Relaxed structures: Hf4Ni7Ge6

Biaxial strain was applied to Hf4Ni7Ge6 in the (001) plane. Positive strain is tensile. Indices refer to the conventional cell of the ordered crystal (Im-3m). The atoms and the rest of the lattice relaxed, so that the only stress is the imposed one.

Hf4Ni7Ge6 (Im-3m), +1.5% biaxial strain in the (001) plane, relaxed in r2SCAN (VASP):
{"group": "I4/mmm", "cell": {"a": 7.957, "c": 7.718}, "sites": [["Ge", "4e", 0, 0, 0.3177], ["Ge", "8i", 0, 0.3155, 0], ["Hf", "8f", 0.25, 0.25, 0.25], ["Ni", "2a", 0, 0, 0], ["Ni", "4d", 0, 0.5, 0.25], ["Ni", "8j", 0, 0.2526, 0.5]]}

Hf4Ni7Ge6 (Im-3m), +1.5% biaxial strain in the (001) plane, relaxed in PBEsol (VASP):
{"group": "I4/mmm", "cell": {"a": 7.925, "c": 7.689}, "sites": [["Ge", "4e", 0, 0, 0.3166], ["Ge", "8i", 0, 0.3144, 0], ["Hf", "8f", 0.25, 0.25, 0.25], ["Ni", "2a", 0, 0, 0], ["Ni", "4d", 0, 0.5, 0.25], ["Ni", "8j", 0, 0.2524, 0.5]]}

Hf4Ni7Ge6 (Im-3m), +3% biaxial strain in the (001) plane, relaxed in r2SCAN (VASP):
{"group": "I4/mmm", "cell": {"a": 8.074, "c": 7.602}, "sites": [["Ge", "4e", 0, 0, 0.3194], ["Ge", "8i", 0, 0.3155, 0], ["Hf", "8f", 0.25, 0.25, 0.25], ["Ni", "2a", 0, 0, 0], ["Ni", "4d", 0, 0.5, 0.25], ["Ni", "8j", 0, 0.2551, 0.5]]}

Hf4Ni7Ge6 (Im-3m), +3% biaxial strain in the (001) plane, relaxed in PBEsol (VASP):
{"group": "I4/mmm", "cell": {"a": 8.042, "c": 7.575}, "sites": [["Ge", "4e", 0, 0, 0.3184], ["Ge", "8i", 0, 0.3143, 0], ["Hf", "8f", 0.25, 0.25, 0.25], ["Ni", "2a", 0, 0, 0], ["Ni", "4d", 0, 0.5, 0.25], ["Ni", "8j", 0, 0.2548, 0.5]]}

Hf4Ni7Ge6 (Im-3m), +4.5% biaxial strain in the (001) plane, relaxed in r2SCAN (VASP):
{"group": "I4/mmm", "cell": {"a": 8.192, "c": 7.496}, "sites": [["Ge", "4e", 0, 0, 0.3206], ["Ge", "8i", 0, 0.3158, 0], ["Hf", "8f", 0.25, 0.25, 0.25], ["Ni", "2a", 0, 0, 0], ["Ni", "4d", 0, 0.5, 0.25], ["Ni", "8j", 0, 0.2566, 0.5]]}

Hf4Ni7Ge6 (Im-3m), +4.5% biaxial strain in the (001) plane, relaxed in PBEsol (VASP):
{"group": "I4/mmm", "cell": {"a": 8.159, "c": 7.469}, "sites": [["Ge", "4e", 0, 0, 0.3197], ["Ge", "8i", 0, 0.3144, 0], ["Hf", "8f", 0.25, 0.25, 0.25], ["Ni", "2a", 0, 0, 0], ["Ni", "4d", 0, 0.5, 0.25], ["Ni", "8j", 0, 0.2565, 0.5]]}

Hf4Ni7Ge6 (Im-3m), +4.5% biaxial strain in the (001) plane, other dimensions held, relaxed in r2SCAN (VASP):
{"group": "I4/mmm", "cell": {"a": 8.192, "c": 7.839}, "sites": [["Ge", "4e", 0, 0, 0.3199], ["Ge", "8i", 0, 0.3179, 0], ["Hf", "8f", 0.25, 0.25, 0.25], ["Ni", "2a", 0, 0, 0], ["Ni", "4d", 0, 0.5, 0.25], ["Ni", "8j", 0, 0.2537, 0.5]]}

Hf4Ni7Ge6 (Im-3m), +4.5% biaxial strain in the (001) plane, other dimensions held, relaxed in PBEsol (VASP):
{"group": "I4/mmm", "cell": {"a": 8.159, "c": 7.807}, "sites": [["Ge", "4e", 0, 0, 0.3187], ["Ge", "8i", 0, 0.3167, 0], ["Hf", "8f", 0.25, 0.25, 0.25], ["Ni", "2a", 0, 0, 0], ["Ni", "4d", 0, 0.5, 0.25], ["Ni", "8j", 0, 0.2534, 0.5]]}
